ZrTa2VS8 (P2/m)

This crystal was derived from HfTa2VS8 (P2/m; itself made from HfS2 by substitution) by replacing Hf by Zr.

How was it computed?
The geometry is from r2SCAN+D3(BJ) (our DFT code, 500 eV cutoff) under symmetry constraints. Single-point runs followed with the hybrid HSE06+D3(BJ) (our DFT code). Values from rVV10 (our DFT code) follow a separate relaxation.

Computing times, on virtual CPUs of a shared AMD EPYC server
Method | k-points | One run
r2SCAN+D3(BJ) (our DFT code) | 6×10×3 | 2 min on 2 CPUs
r2SCAN+D3(BJ) (VASP) | 6×10×3 | not given
rVV10 (our DFT code) | 6×10×3 | 2 min on 1 CPU
r2SCAN+rVV10 (our DFT code) | 6×10×3 | 83 s on 2 CPUs
HSE03 (our DFT code) | 3×6×2 | 3.1 min on 2 CPUs
HSE06+D3(BJ) (our DFT code) | 6×10×3 | 1.8 min on 12 CPUs
PBEsol+DMFT (w2dynamics) | 10×6×4 | not given
One run is the wall time to compute the 12-atom cell from scratch, at fixed geometry with those k-points, plus any analysis of its bands, orbitals and charges, which differs between methods. DMFT's k-points and times are for primitive cells, which can have fewer atoms, and one run covers its bands and all the iterations of its loop.

r2SCAN+D3(BJ) tends to overstate a metal's moments. The formation energy's elemental references include the S8 molecule. HSE06+D3(BJ) tends to make a metal's bands too wide and its moments too large, so a GGA is often nearer to measurement. The density of states is a broadened average over interpolated bands, and can be 20% or more from the value at the Fermi level itself. Bulk ZrTa2VS8 was computed with parallel spins. At its relaxed geometry under rVV10, the lower of two antiparallel starts ends within 15 meV per magnetic atom, so the true order is left open.

Where are the atoms?
The crystal is monoclinic (P2/m). Its primitive cell in POSCAR format:
ZrTa2VS8
1.0
5.9979 0 0.0035
0 3.4372 0
0.0067 0 11.6198
S V Zr Ta
8 1 1 2
Direct
0.8215 0.5 0.3691
0.165 0.5 0.1201
0.835 0.5 0.8799
0.1785 0.5 0.6309
0.3429 0 0.371
0.6672 0 0.1236
0.3328 0 0.8764
0.6571 0 0.629
0 0 0
0 0 0.5
0.5 0.5 0
0.5 0.5 0.5

What does the calculation predict?
Formation energy (eV/atom): r2SCAN+D3(BJ) gives −1.375, rVV10 gives −1.227
Spin moment per atom (μB): r2SCAN+D3(BJ) gives 0.17, HSE06+D3(BJ) gives 0.16, rVV10 gives 0.15
Volume per atom (Å³): r2SCAN+D3(BJ) gives 19.96, rVV10 gives 20.41
Density of states within 0.4 eV of E_F (states/eV per atom): r2SCAN+D3(BJ) gives 0.36, HSE06+D3(BJ) gives 0.18, rVV10 gives 0.46

It has no band gap in r2SCAN+D3(BJ), and the states at the Fermi level are mainly Ta d, V d and S p. It has none in HSE06+D3(BJ) either. Dynamical mean-field theory (PBEsol+DMFT in w2dynamics; U = 4.9 eV and J = 0.64 eV on V d; a static U of 3 eV on S p) describes the paramagnet at 600 K. Such results depend on U and J, and some true Mott insulators stay metals. The paramagnet is a metal whose quasiparticles are damped, so its mass enhancement is rough. It has a mass enhancement of 2.9 and unscreened d moments of up to 1.9 μB.